Relaxed structures: WO2Cl2

The amount of S in a sheet of WO2Cl2 was varied, by putting it in place of one Cl atom in cells of 20 and 10 atoms. In each cell the atoms and the in-plane lattice relaxed.

A sheet of WO2Cl2, relaxed in PBEsol:
10
Lattice="3.8625 0 0 0 7.6381 0 0 0 17.5885" pbc="T T F"
Cl 3.796 0.258 6.533
Cl 0.067 4.077 6.533
W 0.197 0.009 8.794
O 1.959 0.13 8.794
O 3.84 2.057 8.794
W 3.665 3.828 8.794
O 1.904 3.949 8.794
O 0.022 5.876 8.794
Cl 3.796 0.258 11.055
Cl 0.067 4.077 11.055

A sheet of WO2Cl2, relaxed in r2SCAN:
10
Lattice="3.8848 0 0 0 7.6581 0 0 0 17.5885" pbc="T T F"
Cl 3.811 0.261 6.532
Cl 0.073 4.09 6.532
O 1.959 0.129 8.794
O 3.857 2.069 8.794
W 3.672 3.826 8.794
O 1.926 3.959 8.794
O 0.028 5.898 8.794
W 0.213 7.655 8.794
Cl 3.811 0.261 11.056
Cl 0.073 4.09 11.056

S substituting for Cl in a sheet of WO2Cl2, 12.5% S, spin-polarized, relaxed in PBEsol:
20
Lattice="7.584 0.0088 0 -3.7831 7.6555 0 0 0 17.5885" pbc="T T F"
Cl 0.61 0.098 6.53
S 3.218 0.095 6.537
Cl -0.094 3.899 6.534
Cl 3.696 3.905 6.516
O 5.705 0.169 8.459
W 3.911 0.329 8.706
O -0.029 2.05 8.816
O 3.844 2.121 8.812
O -1.888 4.025 8.795
O 1.902 3.955 8.802
W 0.129 4.141 8.807
W 3.916 4.133 8.796
O 0.051 5.906 8.8
O 3.775 5.928 8.766
W 0.121 0.285 8.89
O 1.898 0.182 9.056
Cl 3.96 0.073 11.023
Cl 7.234 0.058 11.09
Cl -0.103 3.872 11.072
Cl 3.703 4.003 11.077

S substituting for Cl in a sheet of WO2Cl2, 25% S, spin-polarized, relaxed in PBEsol:
10
Lattice="3.815 0.0046 0 0.0093 7.6983 0 0 0 17.5885" pbc="T T F"
S 3.731 0.324 6.486
Cl 3.737 4.049 6.529
O 1.923 0.156 8.769
O 0.042 2.076 8.825
W 0.158 3.846 8.81
O 1.933 3.997 8.803
O 0.025 5.917 8.776
W 0.154 7.69 8.797
Cl 3.675 0.25 11.074
Cl 3.736 4.126 11.073

S substituting for Cl in a sheet of WO2Cl2, 25% S, spin-polarized, relaxed in r2SCAN:
10
Lattice="3.8665 -0.0027 0 -0.0053 7.6878 0 0 0 17.5885" pbc="T T F"
Cl 3.764 4.152 6.461
S 3.765 0.232 6.572
O 0.022 2.067 8.701
W 0.183 3.826 8.726
O 1.933 3.961 8.719
O 0.002 5.908 8.788
O 1.936 0.107 8.948
W 0.166 7.667 8.891
Cl 3.768 4.05 10.985
Cl 3.77 0.38 11.153
